Crystal record: Tm5Ni2Tl2 (Pbam)

The starting structure is that of Gd5Co2Al2 (Pbam), with Gd replaced by Tm, Co replaced by Ni, and Al replaced by Tl.

Method
VASP relaxed the atoms and the lattice in PBE, with PBE PAW potentials (Ni_pv, Tm_3, Tl_d), a 520 eV cutoff, Gaussian smearing of 0.1 eV and 4×2×6 k-points along the computed cell's own vectors. The spins are collinear and spin–orbit coupling is left out, so no moment has an orbital part. An atom's moment is the part within a sphere round it, so the atoms' moments needn't add up to the cell's.

Computing times, on virtual CPUs of a shared Intel Xeon server
Method | k-points | Work | Runs | Total CPU time
PBE (VASP) | 4×2×6 | 1 cell of 18 atoms, relaxed | 4 | 5.2 h
A total includes any relaxation, mostly from another method's geometry, and further runs for band edges, spin states, other properties or references, whose cells and meshes can differ.

The 4f electrons of Tm are frozen in the core, as in Tm³⁺, so no computed moment includes theirs. By Hund's rules the free ion has 7 μB, from spin and orbit together, and a crystal's field can lower that. The PBE formation energy is against the pure elements, each relaxed by the same method, and has no fitted corrections. In a test on known compounds, such values lay typically 0.05 eV per atom from measured enthalpies, and over 0.18 in one case of ten. It doesn't show whether the crystal is stable against other compounds.

Results
Net spin moment of the 18-atom cell, without the 4f electrons of Tm: PBE gives 0.00 μB
Formation energy: PBE gives −0.356 eV/atom
Volume: PBE gives 23.39 Å³ per atom

In PBE the state given has no atom with a moment of 0.1 μB or more, and no gap or one of under 0.1 eV. Its spins started with sizes of 1.5 μB on Ni. The crystal was first relaxed from a start with parallel spins, and two other patterns of signs were then tried at that geometry. Both ended with much the same moments as the first. An order that wasn't tried may lie lower. The relaxation kept the symmetry of the atoms and their starting spins. Any distortions of under 0.02 Å were then averaged out.

Structure
The crystal is orthorhombic, Pbam (No. 55), with a = 7.035 Å, b = 13.916 Å, c = 4.301 Å. These and the sites are of the conventional cell, and the computed one has 18 atoms.

Element | Site | Position | Spin moment in PBE, without the 4f electrons of Tm (μB)
Ni | 4g | 0.1254, 0.0568, 0 | 0.00
Tm | 4h | 0.3546, 0.4112, 1/2 | 0.00
Tm | 2c | 0, 1/2, 0 | 0.00
Tm | 4g | 0.0854, 0.2520, 0 | 0.00
Tl | 4h | 0.3330, 0.1426, 1/2 | 0.00